Computed properties of MnFeHfGe2 (I-4m2)

MnFeHfGe2 was built from MnFeHfSi2 (I-4m2) by replacing Si by Ge.

Method
We optimised the atoms and lattice with plane-wave PBEsol in VASP, keeping the symmetry. For comparison we relaxed it with the hybrid HSE06 (our DFT code).

Computing times, on virtual CPUs of a shared AMD EPYC server
Method | k-points | One run
PBEsol (VASP) | 10×10×10 | not given
r2SCAN (our DFT code) | 10×10×10 | 1.7 min on 1 CPU
HSE06 (our DFT code) | 8×8×8 | 90 s on 8 CPUs
PBEsol+DMFT (w2dynamics) | 14×14×14 | not given
One run is the wall time to compute the 5-atom cell from scratch, at fixed geometry with those k-points, plus any analysis of its bands, orbitals and charges, which differs between methods. DMFT's k-points and times are for primitive cells, which can have fewer atoms, and one run covers its bands and all the iterations of its loop.

The formation energy's elemental references include antiferromagnetic fcc Mn. The anisotropy is the energy with the spins across an axis, as a mean over such directions, less that with them along it. Here that axis is the crystal's main axis of symmetry. It is the spin-orbit part alone, with no dipolar or shape energy, for a perfectly ordered crystal at 0 K, from the magnetic force theorem on a finer k-mesh than the one listed (in the first method, 18×18×18). In tests on 17 metals, PBEsol gave the measured sign for 16, but came within a factor of two for only 10. HSE06 tends to make a metal's bands too wide and its moments too large, so a GGA is often nearer to measurement. Bulk MnFeHfGe2 was computed with parallel spins. At its relaxed geometry under PBEsol, one antiparallel start ends about 20 meV per magnetic atom higher, and no other order was tried.

Structure
The crystal is tetragonal (I-4m2). Its primitive cell in JSON:
{"lattice_angstrom": [[0.0, -3.7317, 0.0], [-3.7317, 0.0, 0.0], [1.8659, -1.8659, -5.2291]], "species": ["Ge", "Ge", "Mn", "Fe", "Hf"], "fractional": [[0.3854, 0.6146, 0.2292], [0.6146, 0.3854, 0.7708], [0.25, 0.25, 0.5], [0.75, 0.75, 0.5], [0.0, 0.0, 0.0]]}

Properties
Method | Formation energy (eV/atom) | Spin moment per atom (μB) | Volume per atom (Å³) | Magnetocrystalline anisotropy (positive for an easy axis), in meV/atom
PBEsol | −0.359 | 0.69 | 14.56 | −0.017
HSE06 | n/a | 1.18 | n/a | n/a

It has no band gap in PBEsol, and the states at the Fermi level are mainly Fe d and Mn d. It has none in HSE06 either. In our DFT code, PBEsol gives a magnetocrystalline anisotropy (positive for an easy axis) of −0.056 meV/atom. Dynamical mean-field theory (PBEsol+DMFT in w2dynamics; U = 6.6 eV and J = 0.82 eV on Fe d; U = 6 eV and J = 0.76 eV on Mn d) describes the paramagnet at 600 K. Such results depend on U and J. The paramagnet is a bad metal, in which d electrons of Mn scatter too strongly to form quasiparticles, so it has no mass enhancement. It has unscreened d moments of up to 2.5 μB.

Stability
At 0 K, PBEsol in our DFT code finds no imaginary vibration at the zone centre.